Relaxed structures: Al4PN3

In Al4PN3, every Al atom was replaced by Ga or In. Each began in the structure of Al4PN3, and the atoms and the lattice relaxed within its symmetry.

Ga4PN3 (P-43m), held on the lattice of Al4PN3, relaxed in PBEsol (VASP):
{"group": "P-43m", "cell": {"a": 4.656}, "sites": [["Ga", "4e", 0.23, 0.23, 0.23], ["N", "3d", 0, 0, 0.5], ["P", "1b", 0.5, 0.5, 0.5]]}
